Relaxed structures: ScPt2In

The outermost plane of In on both faces of a (110) film of ScPt2In was replaced by Al, Cd or Sn. The film has 12 atoms in its cell. They relaxed, at the in-plane lattice that an earlier step gave it.

A (110) film of ScPt2In, about 7 Å thick, relaxed in PBEsol (our DFT code):
12
Lattice="5.8647 0 0 0 4.8579 0 0 0 17.858" pbc="T T F"
In 2.932 2.429 6.292
Pt 1.449 0 6.65
Pt 4.416 0 6.65
Sc 0 2.429 6.589
Sc 0 0 8.929
In 2.932 0 8.929
Pt 1.469 2.429 8.929
Pt 4.396 2.429 8.929
Pt 1.449 0 11.208
Pt 4.416 0 11.208
Sc 0 2.429 11.269
In 2.932 2.429 11.566

A (110) film of ScPt2In, about 7 Å thick, relaxed in r2SCAN (our DFT code):
12
Lattice="5.8647 0 0 0 4.8579 0 0 0 17.858" pbc="T T F"
In 2.932 2.429 6.221
Pt 1.458 0 6.626
Pt 4.407 0 6.626
Sc 0 2.429 6.58
Sc 0 0 8.929
In 2.932 0 8.929
Pt 1.477 2.429 8.929
Pt 4.388 2.429 8.929
Pt 1.458 0 11.232
Pt 4.407 0 11.232
Sc 0 2.429 11.278
In 2.932 2.429 11.637

A (110) film of ScPt2In, about 7 Å thick, relaxed in LDA (SIESTA):
12
Lattice="5.8647 0 0 0 4.8579 0 0 0 17.858" pbc="T T F"
In 2.932 2.429 6.277
Sc 0 2.429 6.634
Pt 1.429 0 6.682
Pt 4.435 0 6.682
Sc 0 0 8.929
In 2.932 0 8.929
Pt 1.461 2.429 8.929
Pt 4.404 2.429 8.929
Pt 1.429 0 11.176
Pt 4.435 0 11.176
Sc 0 2.429 11.224
In 2.932 2.429 11.581

A (110) film of ScPt2In, about 7 Å thick, with Al for the outermost In, relaxed in PBEsol (our DFT code):
12
Lattice="5.8647 0 0 0 4.8579 0 0 0 18.2754" pbc="T T F"
Sc 0 2.429 6.692
Pt 1.483 0 6.866
Pt 4.382 0 6.866
Al 2.932 2.429 6.906
Sc 0 0 9.138
In 2.932 0 9.138
Pt 1.459 2.429 9.138
Pt 4.405 2.429 9.138
Pt 1.483 0 11.41
Pt 4.382 0 11.41
Al 2.932 2.429 11.369
Sc 0 2.429 11.584

A (110) film of ScPt2In, about 7 Å thick, with Al for the outermost In, relaxed in r2SCAN (our DFT code):
12
Lattice="5.8647 0 0 0 4.8579 0 0 0 18.2754" pbc="T T F"
Sc 0 2.429 6.657
Pt 1.49 0 6.846
Pt 4.375 0 6.846
Al 2.932 2.429 6.908
Sc 0 0 9.138
In 2.932 0 9.138
Pt 1.463 2.429 9.138
Pt 4.402 2.429 9.138
Pt 1.49 0 11.43
Pt 4.375 0 11.43
Al 2.932 2.429 11.368
Sc 0 2.429 11.619

A (110) film of ScPt2In, about 7 Å thick, with Al for the outermost In, relaxed in LDA (SIESTA):
12
Lattice="5.8647 0 0 0 4.8579 0 0 0 18.2754" pbc="T T F"
Sc 0 2.429 6.743
Pt 1.466 0 6.892
Pt 4.398 0 6.892
Al 2.932 2.429 6.909
Sc 0 0 9.138
In 2.932 0 9.138
Pt 1.449 2.429 9.138
Pt 4.416 2.429 9.138
Pt 1.466 0 11.383
Pt 4.398 0 11.383
Al 2.932 2.429 11.366
Sc 0 2.429 11.532

A (110) film of ScPt2In, about 7 Å thick, with Cd for the outermost In, relaxed in PBEsol (our DFT code):
12
Lattice="5.8647 0 0 0 4.8579 0 0 0 18.2754" pbc="T T F"
Cd 2.932 2.429 6.494
Sc 0 2.429 6.808
Pt 1.459 0 6.885
Pt 4.405 0 6.885
Sc 0 0 9.138
In 2.932 0 9.138
Pt 1.46 2.429 9.138
Pt 4.405 2.429 9.138
Pt 1.459 0 11.39
Pt 4.405 0 11.39
Sc 0 2.429 11.467
Cd 2.932 2.429 11.781

A (110) film of ScPt2In, about 7 Å thick, with Cd for the outermost In, relaxed in r2SCAN (our DFT code):
12
Lattice="5.8647 0 0 0 4.8579 0 0 0 18.2754" pbc="T T F"
Cd 2.932 2.429 6.38
Sc 0 2.429 6.807
Pt 1.471 0 6.861
Pt 4.394 0 6.861
Sc 0 0 9.138
In 2.932 0 9.138
Pt 1.472 2.429 9.138
Pt 4.393 2.429 9.138
Pt 1.471 0 11.415
Pt 4.394 0 11.415
Sc 0 2.429 11.469
Cd 2.932 2.429 11.896

A (110) film of ScPt2In, about 7 Å thick, with Cd for the outermost In, relaxed in LDA (SIESTA):
12
Lattice="5.8647 0 0 0 4.8579 0 0 0 18.2754" pbc="T T F"
Cd 2.932 2.429 6.599
Sc 0 2.429 6.835
Pt 1.434 0 6.907
Pt 4.43 0 6.907
Sc 0 0 9.138
In 2.932 0 9.138
Pt 1.441 2.429 9.138
Pt 4.423 2.429 9.138
Pt 1.434 0 11.368
Pt 4.43 0 11.368
Sc 0 2.429 11.44
Cd 2.932 2.429 11.676

A (110) film of ScPt2In, about 7 Å thick, with Sn for the outermost In, relaxed in PBEsol (our DFT code):
12
Lattice="5.8647 0 0 0 4.8579 0 0 0 18.2754" pbc="T T F"
Sn 2.932 2.429 6.505
Sc 0 2.429 6.773
Pt 1.452 0 6.855
Pt 4.413 0 6.855
Sc 0 0 9.138
In 2.932 0 9.138
Pt 1.46 2.429 9.138
Pt 4.405 2.429 9.138
Pt 1.452 0 11.42
Pt 4.413 0 11.42
Sc 0 2.429 11.503
Sn 2.932 2.429 11.77

A (110) film of ScPt2In, about 7 Å thick, with Sn for the outermost In, relaxed in r2SCAN (our DFT code):
12
Lattice="5.8647 0 0 0 4.8579 0 0 0 18.2754" pbc="T T F"
Sn 2.932 2.429 6.443
Pt 1.465 0 6.825
Pt 4.4 0 6.825
Sc 0 2.429 6.763
Sc 0 0 9.138
In 2.932 0 9.138
Pt 1.464 2.429 9.138
Pt 4.401 2.429 9.138
Pt 1.465 0 11.451
Pt 4.4 0 11.451
Sc 0 2.429 11.512
Sn 2.932 2.429 11.833

A (110) film of ScPt2In, about 7 Å thick, with Sn for the outermost In, relaxed in LDA (SIESTA):
12
Lattice="5.8647 0 0 0 4.8579 0 0 0 18.2754" pbc="T T F"
Sn 2.932 2.429 6.508
Sc 0 2.429 6.81
Pt 1.424 0 6.891
Pt 4.44 0 6.891
Sc 0 0 9.138
In 2.932 0 9.138
Pt 1.45 2.429 9.138
Pt 4.415 2.429 9.138
Pt 1.424 0 11.385
Pt 4.44 0 11.385
Sc 0 2.429 11.466
Sn 2.932 2.429 11.768
